Relaxed structures: MnCr2S4

One point defect at a time was put into MnCr2S4: Cr-on-S antisite; Mn-on-Cr antisite; Mn vacancy. The perfect cell has 28 atoms. Its lattice was held, and the atoms relaxed.

A neutral Mn-on-Cr antisite in MnCr2S4 (Fd-3m), 28-atom cell, spin-polarized, not the ground state, relaxed in PBE (GPAW):
{"group": "P2/m", "cell": {"a": 7.156, "b": 7.156, "c": 10.12, "beta": 90.0}, "sites": [["Cr", "1c", 0, 0, 0.5], ["Cr", "1e", 0.5, 0.5, 0], ["Cr", "1g", 0.5, 0, 0.5], ["Cr", "4o", 0.2506, 0.2497, 0.2504], ["Mn", "1b", 0, 0.5, 0], ["Mn", "2m", 0.251, 0, 0.8743], ["Mn", "2n", 0.2503, 0.5, 0.6242], ["S", "2m", 0.0219, 0, 0.2608], ["S", "2m", 0.4781, 0, 0.2613], ["S", "2n", 0.0228, 0.5, 0.2416], ["S", "2n", 0.4787, 0.5, 0.2393], ["S", "4o", 0.25, 0.2281, 0.4892], ["S", "4o", 0.2533, 0.2695, 0.0113]]}

A neutral Mn vacancy in MnCr2S4 (Fd-3m), 28-atom cell, spin-polarized, not the ground state, relaxed in PBE (GPAW):
{"group": "P-4m2", "cell": {"a": 7.156, "c": 10.12}, "sites": [["Cr", "4j", 0, 0.2617, 0.3742], ["Cr", "4k", 0.2498, 0.5, 0.1292], ["Mn", "1a", 0, 0, 0], ["Mn", "2g", 0, 0.5, 0.7461], ["S", "4j", 0, 0.2287, 0.6139], ["S", "4j", 0, 0.2712, 0.1345], ["S", "4k", 0.2283, 0.5, 0.3626], ["S", "4k", 0.2707, 0.5, 0.8846]]}
